Orthorhombic Mo2SiP from first principles

Mo2SiP was modelled from Mo2AsP (Pmn21; itself made from MoAs by substitution) by replacing As by Si.

Method
r2SCAN: meta-GGA DFT, gave the structure
HSE06: hybrid DFT, relaxed for itself
PBEsol: plane-wave DFT, relaxed for itself

Computing times, on virtual CPUs of a shared Intel Xeon server
Method | k-points | One run
r2SCAN | 11×6×6 | 2.8 min on 1 CPU
PBEsol | 11×6×6 | 1.9 min on 1 CPU
r2SCAN+SOC | 11×6×6 | 1.8 min on 4 CPUs
HSE06 | 9×5×5 | 2.1 min on 4 CPUs
One run is the wall time to compute the 8-atom cell from scratch, at fixed geometry with those k-points, plus any analysis of its bands, orbitals and charges, which differs between methods.

The formation energy's elemental references include orthorhombic P. The resistivity is only the part that phonons cause in a perfect, ordered crystal, by the Boltzmann equation with harmonic phonons and no thermal expansion. In tests, half of 74 compounds measured 1.1 to 2 times r2SCAN's value, or 1.2 to 2.1 times PBEsol's, in part from their defects. A quarter measured more, carbides often several times as much, and a few about a third less than was computed. The mean over directions is the inverse of the mean conductivity, and is near a polycrystal's value. HSE06 tends to make a metal's bands too wide and its moments too large, so a GGA is often nearer to measurement.

Properties
Property | r2SCAN | HSE06 | PBEsol
Formation energy (eV/atom) | −0.436 | −0.460 | −0.513
Volume per atom (Å³) | 14.65 | 14.38 | 14.38
Resistivity from phonons at 300 K (mean over directions), in μΩ cm | 50.5 | n/a | 45.6
Bulk modulus (GPa) | n/a | n/a | 222

It has no band gap in r2SCAN, and the states at the Fermi level are mainly Mo d. It has none in HSE06 either.

Stability
At 0 K, r2SCAN finds no imaginary vibration in a supercell of 128 atoms.

Structure
data_Mo2SiP
_symmetry_space_group_name_H-M 'Pmn21'
_symmetry_Int_Tables_number 31
_cell_length_a 3.197
_cell_length_b 5.671
_cell_length_c 6.462
_cell_angle_alpha 90
_cell_angle_beta 90
_cell_angle_gamma 90
loop_
_atom_site_label
_atom_site_fract_x
_atom_site_fract_y
_atom_site_fract_z
P1 0 0.4139 0.0586
Si1 0 0.9217 0.4418
Mo1 0 0.749 0.8154
Mo2 0 0.2669 0.6842